Relaxed structures: SrAg2AlSb

In SrAg2AlSb, one Sr atom in 5 was replaced by Na, Ba or La. All runs used one cell of 25 atoms, in which the atoms and the lattice relaxed.

SrAg2AlSb (I4mm), relaxed in LDA (VASP):
{"group": "I4mm", "cell": {"a": 4.441, "c": 11.299}, "sites": [["Ag", "4b", 0, 0.5, 0.241], ["Al", "2a", 0, 0, 0.6262], ["Sb", "2a", 0, 0, 0.3901], ["Sr", "2a", 0, 0, 0.0018]]}

Na substituting for Sr in SrAg2AlSb (I4mm), 1 in 5, relaxed in LDA (VASP):
{"group": "I4", "cell": {"a": 9.931, "c": 11.229}, "sites": [["Ag", "4b", 0, 0.5, 0.2588], ["Ag", "8c", 0.1013, 0.7974, 0.757], ["Ag", "8c", 0.1017, 0.8002, 0.2611], ["Al", "2a", 0, 0, 0.3753], ["Al", "8c", 0.0986, 0.2983, 0.8742], ["Na", "2a", 0, 0, 0.9845], ["Sb", "2a", 0, 0, 0.6123], ["Sb", "8c", 0.097, 0.2972, 0.1105], ["Sr", "8c", 0.1003, 0.3004, 0.4998]]}

Ba substituting for Sr in SrAg2AlSb (I4mm), 1 in 5, relaxed in LDA (VASP):
{"group": "I4", "cell": {"a": 9.998, "c": 11.285}, "sites": [["Ag", "4b", 0, 0.5, 0.2593], ["Ag", "8c", 0.1, 0.7996, 0.2593], ["Ag", "8c", 0.1005, 0.7992, 0.7582], ["Al", "2a", 0, 0, 0.3731], ["Al", "8c", 0.1002, 0.3011, 0.873], ["Ba", "2a", 0, 0, 0.9999], ["Sb", "2a", 0, 0, 0.6111], ["Sb", "8c", 0.1003, 0.3024, 0.1108], ["Sr", "8c", 0.1004, 0.2992, 0.4981]]}

La substituting for Sr in SrAg2AlSb (I4mm), 1 in 5, relaxed in LDA (VASP):
{"group": "I4", "cell": {"a": 9.875, "c": 11.349}, "sites": [["Ag", "4b", 0, 0.5, 0.259], ["Ag", "8c", 0.0993, 0.7994, 0.2594], ["Ag", "8c", 0.0994, 0.8008, 0.76], ["Al", "2a", 0, 0, 0.3739], ["Al", "8c", 0.0999, 0.2994, 0.8744], ["La", "2a", 0, 0, 0.9979], ["Sb", "2a", 0, 0, 0.6085], ["Sb", "8c", 0.1002, 0.2977, 0.1089], ["Sr", "8c", 0.0993, 0.3, 0.4978]]}
